Relaxed structures: BaCdAsF

A uniaxial stress strained BaCdAsF along [001]. Positive strain is tensile. Indices refer to the conventional cell of the ordered crystal (P4/nmm). The atoms and the rest of the lattice relaxed, so that the only stress is the imposed one.

BaCdAsF (P4/nmm), relaxed in PBEsol (Quantum ESPRESSO):
{"group": "P4/nmm", "origin": 2, "cell": {"a": 4.387, "c": 9.451}, "sites": [["As", "2c", 0.25, 0.25, 0.321], ["Ba", "2c", 0.25, 0.25, 0.8445], ["Cd", "2b", 0.25, 0.75, 0.5], ["F", "2a", 0.25, 0.75, 0]]}

BaCdAsF (P4/nmm), relaxed in PBEsol+D3(BJ) (VASP):
{"group": "P4/nmm", "origin": 2, "cell": {"a": 4.332, "c": 9.207}, "sites": [["As", "2c", 0.25, 0.25, 0.3168], ["Ba", "2c", 0.25, 0.25, 0.8436], ["Cd", "2b", 0.25, 0.75, 0.5], ["F", "2a", 0.25, 0.75, 0]]}

BaCdAsF (P4/nmm), relaxed in LDA (SIESTA):
{"group": "P4/nmm", "origin": 2, "cell": {"a": 4.35, "c": 9.242}, "sites": [["As", "2c", 0.25, 0.25, 0.3174], ["Ba", "2c", 0.25, 0.25, 0.8451], ["Cd", "2b", 0.25, 0.75, 0.5], ["F", "2a", 0.25, 0.75, 0]]}

BaCdAsF (P4/nmm), -1.5% uniaxial strain along [001], relaxed in PBEsol (Quantum ESPRESSO):
{"group": "P4/nmm", "origin": 2, "cell": {"a": 4.405, "c": 9.311}, "sites": [["As", "2c", 0.25, 0.25, 0.3196], ["Ba", "2c", 0.25, 0.25, 0.8445], ["Cd", "2b", 0.25, 0.75, 0.5], ["F", "2a", 0.25, 0.75, 0]]}

BaCdAsF (P4/nmm), -1.5% uniaxial strain along [001], relaxed in LDA (SIESTA):
{"group": "P4/nmm", "origin": 2, "cell": {"a": 4.368, "c": 9.106}, "sites": [["As", "2c", 0.25, 0.25, 0.3161], ["Ba", "2c", 0.25, 0.25, 0.8453], ["Cd", "2b", 0.25, 0.75, 0.5], ["F", "2a", 0.25, 0.75, 0]]}

BaCdAsF (P4/nmm), -0.75% uniaxial strain along [001], relaxed in PBEsol (Quantum ESPRESSO):
{"group": "P4/nmm", "origin": 2, "cell": {"a": 4.396, "c": 9.381}, "sites": [["As", "2c", 0.25, 0.25, 0.3203], ["Ba", "2c", 0.25, 0.25, 0.8445], ["Cd", "2b", 0.25, 0.75, 0.5], ["F", "2a", 0.25, 0.75, 0]]}

BaCdAsF (P4/nmm), -0.75% uniaxial strain along [001], relaxed in LDA (SIESTA):
{"group": "P4/nmm", "origin": 2, "cell": {"a": 4.358, "c": 9.175}, "sites": [["As", "2c", 0.25, 0.25, 0.3168], ["Ba", "2c", 0.25, 0.25, 0.8452], ["Cd", "2b", 0.25, 0.75, 0.5], ["F", "2a", 0.25, 0.75, 0]]}

BaCdAsF (P4/nmm), +0.75% uniaxial strain along [001], relaxed in PBEsol (Quantum ESPRESSO):
{"group": "P4/nmm", "origin": 2, "cell": {"a": 4.378, "c": 9.523}, "sites": [["As", "2c", 0.25, 0.25, 0.3217], ["Ba", "2c", 0.25, 0.25, 0.8445], ["Cd", "2b", 0.25, 0.75, 0.5], ["F", "2a", 0.25, 0.75, 0]]}

BaCdAsF (P4/nmm), +0.75% uniaxial strain along [001], relaxed in LDA (SIESTA):
{"group": "P4/nmm", "origin": 2, "cell": {"a": 4.34, "c": 9.314}, "sites": [["As", "2c", 0.25, 0.25, 0.3181], ["Ba", "2c", 0.25, 0.25, 0.845], ["Cd", "2b", 0.25, 0.75, 0.5], ["F", "2a", 0.25, 0.75, 0]]}

BaCdAsF (P4/nmm), +1.5% uniaxial strain along [001], relaxed in PBEsol (Quantum ESPRESSO):
{"group": "P4/nmm", "origin": 2, "cell": {"a": 4.369, "c": 9.594}, "sites": [["As", "2c", 0.25, 0.25, 0.3224], ["Ba", "2c", 0.25, 0.25, 0.8445], ["Cd", "2b", 0.25, 0.75, 0.5], ["F", "2a", 0.25, 0.75, 0]]}

BaCdAsF (P4/nmm), +1.5% uniaxial strain along [001], relaxed in PBEsol+D3(BJ) (VASP):
{"group": "P4/nmm", "origin": 2, "cell": {"a": 4.315, "c": 9.345}, "sites": [["As", "2c", 0.25, 0.25, 0.3182], ["Ba", "2c", 0.25, 0.25, 0.8435], ["Cd", "2b", 0.25, 0.75, 0.5], ["F", "2a", 0.25, 0.75, 0]]}

BaCdAsF (P4/nmm), +1.5% uniaxial strain along [001], relaxed in LDA (SIESTA):
{"group": "P4/nmm", "origin": 2, "cell": {"a": 4.332, "c": 9.383}, "sites": [["As", "2c", 0.25, 0.25, 0.3188], ["Ba", "2c", 0.25, 0.25, 0.845], ["Cd", "2b", 0.25, 0.75, 0.5], ["F", "2a", 0.25, 0.75, 0]]}

BaCdAsF (P4/nmm), +1.5% uniaxial strain along [001], other dimensions held, relaxed in PBEsol (Quantum ESPRESSO):
{"group": "P4/nmm", "origin": 2, "cell": {"a": 4.386, "c": 9.594}, "sites": [["As", "2c", 0.25, 0.25, 0.3227], ["Ba", "2c", 0.25, 0.25, 0.8449], ["Cd", "2b", 0.25, 0.75, 0.5], ["F", "2a", 0.25, 0.75, 0]]}

BaCdAsF (P4/nmm), +1.5% uniaxial strain along [001], other dimensions held, relaxed in LDA (SIESTA):
{"group": "P4/nmm", "origin": 2, "cell": {"a": 4.349, "c": 9.383}, "sites": [["As", "2c", 0.25, 0.25, 0.3192], ["Ba", "2c", 0.25, 0.25, 0.8454], ["Cd", "2b", 0.25, 0.75, 0.5], ["F", "2a", 0.25, 0.75, 0]]}
